Relaxed structures: Y3Au2Zn

In Y3Au2Zn, a fraction x of the Y atoms was replaced by La. Every composition used one cell of 12 atoms with 6 of these sites, and the atoms and the lattice relaxed.

Y3Au2Zn (P4/mmm), relaxed in r2SCAN (our DFT code):
{"group": "P4/mmm", "cell": {"a": 3.589, "c": 10.67}, "sites": [["Au", "2h", 0.5, 0.5, 0.1719], ["Y", "1a", 0, 0, 0], ["Y", "2g", 0, 0, 0.334], ["Zn", "1d", 0.5, 0.5, 0.5]]}

Y3Au2Zn (P4/mmm), relaxed in PBEsol (our DFT code):
{"group": "P4/mmm", "cell": {"a": 3.553, "c": 10.532}, "sites": [["Au", "2h", 0.5, 0.5, 0.1718], ["Y", "1a", 0, 0, 0], ["Y", "2g", 0, 0, 0.3354], ["Zn", "1d", 0.5, 0.5, 0.5]]}

Y3Au2Zn (P4/mmm), relaxed in AM05 (VASP):
{"group": "P4/mmm", "cell": {"a": 3.554, "c": 10.535}, "sites": [["Au", "2h", 0.5, 0.5, 0.1715], ["Y", "1a", 0, 0, 0], ["Y", "2g", 0, 0, 0.3352], ["Zn", "1d", 0.5, 0.5, 0.5]]}

Y3Au2Zn (P4/mmm), relaxed in r2SCAN+SOC (our DFT code):
{"group": "P4/mmm", "cell": {"a": 3.583, "c": 10.657}, "sites": [["Au", "2h", 0.5, 0.5, 0.1722], ["Y", "1a", 0, 0, 0], ["Y", "2g", 0, 0, 0.3334], ["Zn", "1d", 0.5, 0.5, 0.5]]}

Y3Au2Zn (P4/mmm), relaxed in HSE06 (our DFT code):
{"group": "P4/mmm", "cell": {"a": 3.603, "c": 10.728}, "sites": [["Au", "2h", 0.5, 0.5, 0.1718], ["Y", "1a", 0, 0, 0], ["Y", "2g", 0, 0, 0.3324], ["Zn", "1d", 0.5, 0.5, 0.5]]}

LaY2Au2Zn (I4mm), relaxed in PBEsol (our DFT code):
{"group": "I4mm", "cell": {"a": 5.104, "c": 21.466}, "sites": [["Au", "4b", 0, 0.5, 0.0916], ["Au", "4b", 0, 0.5, 0.4142], ["La", "2a", 0, 0, 0.0008], ["La", "2a", 0, 0, 0.3299], ["Y", "2a", 0, 0, 0.166], ["Y", "2a", 0, 0, 0.5017], ["Y", "2a", 0, 0, 0.6689], ["Y", "2a", 0, 0, 0.8312], ["Zn", "4b", 0, 0.5, 0.245]]}

LaY2Au2Zn (I4mm), relaxed in r2SCAN+SOC (our DFT code):
{"group": "I4mm", "cell": {"a": 5.162, "c": 21.687}, "sites": [["Au", "4b", 0, 0.5, 0.0921], ["Au", "4b", 0, 0.5, 0.414], ["La", "2a", 0, 0, 0.0005], ["La", "2a", 0, 0, 0.3306], ["Y", "2a", 0, 0, 0.1653], ["Y", "2a", 0, 0, 0.5022], ["Y", "2a", 0, 0, 0.6684], ["Y", "2a", 0, 0, 0.8317], ["Zn", "4b", 0, 0.5, 0.2445]]}

La3Y3Au4Zn2 (I4/mmm), relaxed in PBEsol (our DFT code):
{"group": "I4/mmm", "cell": {"a": 5.149, "c": 21.654}, "sites": [["Au", "8g", 0, 0.5, 0.0854], ["La", "2a", 0, 0, 0], ["La", "4e", 0, 0, 0.3292], ["Y", "2b", 0, 0, 0.5], ["Y", "4e", 0, 0, 0.1644], ["Zn", "4d", 0, 0.5, 0.25]]}

La3Y3Au4Zn2 (I4/mmm), relaxed in AM05 (VASP):
{"group": "I4/mmm", "cell": {"a": 5.152, "c": 21.657}, "sites": [["Au", "8g", 0, 0.5, 0.0852], ["La", "2a", 0, 0, 0], ["La", "4e", 0, 0, 0.3294], ["Y", "2b", 0, 0, 0.5], ["Y", "4e", 0, 0, 0.1645], ["Zn", "4d", 0, 0.5, 0.25]]}

La3Y3Au4Zn2 (I4/mmm), relaxed in r2SCAN+SOC (our DFT code):
{"group": "I4/mmm", "cell": {"a": 5.207, "c": 21.918}, "sites": [["Au", "8g", 0, 0.5, 0.0855], ["La", "2a", 0, 0, 0], ["La", "4e", 0, 0, 0.3295], ["Y", "2b", 0, 0, 0.5], ["Y", "4e", 0, 0, 0.1633], ["Zn", "4d", 0, 0.5, 0.25]]}

La3Y3Au4Zn2 (I4/mmm), relaxed in HSE06 (our DFT code):
{"group": "I4/mmm", "cell": {"a": 5.237, "c": 22.022}, "sites": [["Au", "8g", 0, 0.5, 0.0854], ["La", "2a", 0, 0, 0], ["La", "4e", 0, 0, 0.3296], ["Y", "2b", 0, 0, 0.5], ["Y", "4e", 0, 0, 0.1633], ["Zn", "4d", 0, 0.5, 0.25]]}

La5YAu4Zn2 (I4mm), relaxed in PBEsol (our DFT code):
{"group": "I4mm", "cell": {"a": 5.221, "c": 21.95}, "sites": [["Au", "4b", 0, 0.5, 0.0911], ["Au", "4b", 0, 0.5, 0.4145], ["La", "2a", 0, 0, 0.0008], ["La", "2a", 0, 0, 0.1687], ["La", "2a", 0, 0, 0.3332], ["La", "2a", 0, 0, 0.501], ["La", "2a", 0, 0, 0.8285], ["Y", "2a", 0, 0, 0.6657], ["Zn", "4b", 0, 0.5, 0.2454]]}

La5YAu4Zn2 (I4mm), relaxed in r2SCAN+SOC (our DFT code):
{"group": "I4mm", "cell": {"a": 5.288, "c": 22.285}, "sites": [["Au", "4b", 0, 0.5, 0.0915], ["Au", "4b", 0, 0.5, 0.4146], ["La", "2a", 0, 0, 0.0001], ["La", "2a", 0, 0, 0.1682], ["La", "2a", 0, 0, 0.3347], ["La", "2a", 0, 0, 0.5019], ["La", "2a", 0, 0, 0.8279], ["Y", "2a", 0, 0, 0.6648], ["Zn", "4b", 0, 0.5, 0.2451]]}

La3Au2Zn (P4/mmm), relaxed in r2SCAN (our DFT code):
{"group": "P4/mmm", "cell": {"a": 3.778, "c": 11.205}, "sites": [["Au", "2h", 0.5, 0.5, 0.1712], ["La", "1a", 0, 0, 0], ["La", "2g", 0, 0, 0.3362], ["Zn", "1d", 0.5, 0.5, 0.5]]}

La3Au2Zn (P4/mmm), relaxed in PBEsol (our DFT code):
{"group": "P4/mmm", "cell": {"a": 3.73, "c": 10.977}, "sites": [["Au", "2h", 0.5, 0.5, 0.1717], ["La", "1a", 0, 0, 0], ["La", "2g", 0, 0, 0.3358], ["Zn", "1d", 0.5, 0.5, 0.5]]}

La3Au2Zn (P4/mmm), relaxed in r2SCAN+SOC (our DFT code):
{"group": "P4/mmm", "cell": {"a": 3.775, "c": 11.182}, "sites": [["Au", "2h", 0.5, 0.5, 0.1718], ["La", "1a", 0, 0, 0], ["La", "2g", 0, 0, 0.3347], ["Zn", "1d", 0.5, 0.5, 0.5]]}

La3Au2Zn (P4/mmm), relaxed in HSE06 (our DFT code):
{"group": "P4/mmm", "cell": {"a": 3.795, "c": 11.246}, "sites": [["Au", "2h", 0.5, 0.5, 0.1708], ["La", "1a", 0, 0, 0], ["La", "2g", 0, 0, 0.3356], ["Zn", "1d", 0.5, 0.5, 0.5]]}
